Relaxed structures: TaNbCAs

In TaNbCAs, one Ta atom in 8 was replaced by Ti or W. All runs used one cell of 32 atoms, in which the atoms and the lattice relaxed.

TaNbCAs (P63mc), relaxed in r2SCAN:
{"group": "P6_3mc", "cell": {"a": 3.341, "c": 11.832}, "sites": [["As", "2b", "1/3", "2/3", 0.3449], ["C", "2a", 0, 0, 0.0918], ["Nb", "2b", "1/3", "2/3", 0.6882], ["Ta", "2b", "1/3", "2/3", 0.0001]]}

TaNbCAs (P63mc), relaxed in PBEsol:
{"group": "P6_3mc", "cell": {"a": 3.302, "c": 11.853}, "sites": [["As", "2b", "1/3", "2/3", 0.1555], ["C", "2a", 0, 0, 0.4077], ["Nb", "2b", "1/3", "2/3", 0.8116], ["Ta", "2b", "1/3", "2/3", 0.5002]]}

TaNbCAs (P63mc), relaxed in HSE06:
{"group": "P6_3mc", "cell": {"a": 3.318, "c": 11.817}, "sites": [["As", "2b", "1/3", "2/3", 0.3444], ["C", "2a", 0, 0, 0.0923], ["Nb", "2b", "1/3", "2/3", 0.6881], ["Ta", "2b", "1/3", "2/3", 0.0001]]}

TaNbCAs (P63mc), relaxed in HSE12:
{"group": "P6_3mc", "cell": {"a": 3.316, "c": 11.793}, "sites": [["As", "2b", "1/3", "2/3", 0.6556], ["C", "2a", 0, 0, 0.4076], ["Nb", "2b", "1/3", "2/3", 0.3119], ["Ta", "2b", "1/3", "2/3", 0.9999]]}

Ti substituting for Ta in TaNbCAs (P63mc), 1 in 8, relaxed in r2SCAN:
{"group": "P3m1", "cell": {"a": 6.665, "c": 11.836}, "sites": [["As", "1a", 0, 0, 0.3446], ["As", "1c", "2/3", "1/3", 0.8448], ["As", "3d", 0.1654, 0.3308, 0.8457], ["As", "3d", 0.5001, 0.0001, 0.3447], ["C", "1b", "1/3", "2/3", 0.0914], ["C", "1b", "1/3", "2/3", 0.5918], ["C", "3d", 0.3292, 0.1646, 0.0907], ["C", "3d", 0.333, 0.1665, 0.5921], ["Nb", "1a", 0, 0, 0.689], ["Nb", "1c", "2/3", "1/3", 0.1889], ["Nb", "3d", 0.0014, 0.5007, 0.6891], ["Nb", "3d", 0.1655, 0.331, 0.1877], ["Ta", "1c", "2/3", "1/3", 0.5005], ["Ta", "3d", 0.1668, 0.3336, 0.4999], ["Ta", "3d", 0.5009, 0.0019, 0.0004], ["Ti", "1a", 0, 0, 0.998]]}

Ti substituting for Ta in TaNbCAs (P63mc), 1 in 8, relaxed in PBEsol:
{"group": "P3m1", "cell": {"a": 6.588, "c": 11.852}, "sites": [["As", "1a", 0, 0, 0.3442], ["As", "1c", "2/3", "1/3", 0.8444], ["As", "3d", 0, 0.5, 0.3442], ["As", "3d", 0.1649, 0.3298, 0.8456], ["C", "1b", "1/3", "2/3", 0.092], ["C", "1b", "1/3", "2/3", 0.5925], ["C", "3d", 0.3297, 0.1649, 0.091], ["C", "3d", 0.3333, 0.1666, 0.5926], ["Nb", "1a", 0, 0, 0.6889], ["Nb", "1c", "2/3", "1/3", 0.1888], ["Nb", "3d", 0.0011, 0.5006, 0.6893], ["Nb", "3d", 0.1655, 0.331, 0.1876], ["Ta", "1c", "2/3", "1/3", 0.5001], ["Ta", "3d", 0.1667, 0.3335, 0.4997], ["Ta", "3d", 0.5006, 0.0013, 0], ["Ti", "1a", 0, 0, 0.9989]]}

Ti substituting for Ta in TaNbCAs (P63mc), 1 in 8, relaxed in HSE06:
{"group": "P3m1", "cell": {"a": 6.619, "c": 11.819}, "sites": [["As", "1a", 0, 0, 0.3441], ["As", "1c", "2/3", "1/3", 0.8443], ["As", "3d", 0.1651, 0.3302, 0.8455], ["As", "3d", 0.5002, 0.0004, 0.3441], ["C", "1b", "1/3", "2/3", 0.0923], ["C", "1b", "1/3", "2/3", 0.5925], ["C", "3d", 0.3285, 0.1643, 0.0909], ["C", "3d", 0.333, 0.1665, 0.5927], ["Nb", "1a", 0, 0, 0.6888], ["Nb", "1c", "2/3", "1/3", 0.1884], ["Nb", "3d", 0.0013, 0.5006, 0.6891], ["Nb", "3d", 0.1654, 0.3308, 0.1876], ["Ta", "1c", "2/3", "1/3", 0.5005], ["Ta", "3d", 0.1668, 0.3337, 0.4999], ["Ta", "3d", 0.5007, 0.0015, 0.0003], ["Ti", "1a", 0, 0, 0.9985]]}

Ti substituting for Ta in TaNbCAs (P63mc), 1 in 8, relaxed in HSE12:
{"group": "P3m1", "cell": {"a": 6.615, "c": 11.793}, "sites": [["As", "1a", 0, 0, 0.3441], ["As", "1c", "2/3", "1/3", 0.8443], ["As", "3d", 0.1651, 0.3302, 0.8455], ["As", "3d", 0.5003, 0.0005, 0.3441], ["C", "1b", "1/3", "2/3", 0.0924], ["C", "1b", "1/3", "2/3", 0.5925], ["C", "3d", 0.328, 0.164, 0.0908], ["C", "3d", 0.3328, 0.1664, 0.5928], ["Nb", "1a", 0, 0, 0.6888], ["Nb", "1c", "2/3", "1/3", 0.1883], ["Nb", "3d", 0.0013, 0.5007, 0.6892], ["Nb", "3d", 0.1653, 0.3307, 0.1877], ["Ta", "1c", "2/3", "1/3", 0.5006], ["Ta", "3d", 0.1669, 0.3338, 0.4999], ["Ta", "3d", 0.5008, 0.0016, 0.0004], ["Ti", "1a", 0, 0, 0.9983]]}

W substituting for Ta in TaNbCAs (P63mc), 1 in 8, relaxed in r2SCAN:
{"group": "P3m1", "cell": {"a": 6.672, "c": 11.824}, "sites": [["As", "1a", 0, 0, 0.3448], ["As", "1c", "2/3", "1/3", 0.8452], ["As", "3d", 0.164, 0.3279, 0.8462], ["As", "3d", 0.5001, 0.0002, 0.3445], ["C", "1b", "1/3", "2/3", 0.091], ["C", "1b", "1/3", "2/3", 0.5918], ["C", "3d", 0.3343, 0.1671, 0.5919], ["C", "3d", 0.3343, 0.1671, 0.0907], ["Nb", "1a", 0, 0, 0.6865], ["Nb", "1c", "2/3", "1/3", 0.188], ["Nb", "3d", 0.1663, 0.3326, 0.1874], ["Nb", "3d", 0.5003, 0.0007, 0.6888], ["Ta", "1c", "2/3", "1/3", 0.5], ["Ta", "3d", 0.0012, 0.5006, 0.9991], ["Ta", "3d", 0.1668, 0.3335, 0.4999], ["W", "1a", 0, 0, 0.007]]}

W substituting for Ta in TaNbCAs (P63mc), 1 in 8, relaxed in PBEsol:
{"group": "P3m1", "cell": {"a": 6.583, "c": 11.879}, "sites": [["As", "1a", 0, 0, 0.3444], ["As", "1c", "2/3", "1/3", 0.8449], ["As", "3d", 0.1636, 0.3271, 0.8457], ["As", "3d", 0.5001, 0.0003, 0.3441], ["C", "1b", "1/3", "2/3", 0.0915], ["C", "1b", "1/3", "2/3", 0.5923], ["C", "3d", 0.3337, 0.1669, 0.0913], ["C", "3d", 0.3345, 0.1672, 0.5923], ["Nb", "1a", 0, 0, 0.6863], ["Nb", "1c", "2/3", "1/3", 0.1881], ["Nb", "3d", 0.1667, 0.3335, 0.1881], ["Nb", "3d", 0.5003, 0.0005, 0.6892], ["Ta", "1c", "2/3", "1/3", 0.4995], ["Ta", "3d", 0.0012, 0.5006, 0.9989], ["Ta", "3d", 0.1669, 0.3338, 0.4994], ["W", "1a", 0, 0, 0.0062]]}

W substituting for Ta in TaNbCAs (P63mc), 1 in 8, relaxed in HSE06:
{"group": "P3m1", "cell": {"a": 6.628, "c": 11.805}, "sites": [["As", "1a", 0, 0, 0.3443], ["As", "1c", "2/3", "1/3", 0.8447], ["As", "3d", 0.1639, 0.3278, 0.8459], ["As", "3d", 0.5001, 0.0002, 0.344], ["C", "1b", "1/3", "2/3", 0.0916], ["C", "1b", "1/3", "2/3", 0.5923], ["C", "3d", 0.3342, 0.1671, 0.5925], ["C", "3d", 0.3343, 0.1671, 0.0913], ["Nb", "1a", 0, 0, 0.6864], ["Nb", "1c", "2/3", "1/3", 0.1878], ["Nb", "3d", 0.1663, 0.3327, 0.1871], ["Nb", "3d", 0.5003, 0.0007, 0.6887], ["Ta", "1c", "2/3", "1/3", 0.5001], ["Ta", "3d", 0.0012, 0.5006, 0.999], ["Ta", "3d", 0.1667, 0.3334, 0.5], ["W", "1a", 0, 0, 0.0071]]}

W substituting for Ta in TaNbCAs (P63mc), 1 in 8, relaxed in HSE12:
{"group": "P3m1", "cell": {"a": 6.626, "c": 11.773}, "sites": [["As", "1a", 0, 0, 0.3443], ["As", "1c", "2/3", "1/3", 0.8447], ["As", "3d", 0.164, 0.328, 0.8459], ["As", "3d", 0.5001, 0.0002, 0.3439], ["C", "1b", "1/3", "2/3", 0.0916], ["C", "1b", "1/3", "2/3", 0.5923], ["C", "3d", 0.3342, 0.1671, 0.5926], ["C", "3d", 0.3344, 0.1672, 0.0913], ["Nb", "1a", 0, 0, 0.6866], ["Nb", "1c", "2/3", "1/3", 0.1877], ["Nb", "3d", 0.1662, 0.3324, 0.1869], ["Nb", "3d", 0.5004, 0.0007, 0.6887], ["Ta", "1c", "2/3", "1/3", 0.5002], ["Ta", "3d", 0.0012, 0.5006, 0.999], ["Ta", "3d", 0.1667, 0.3333, 0.5001], ["W", "1a", 0, 0, 0.0071]]}
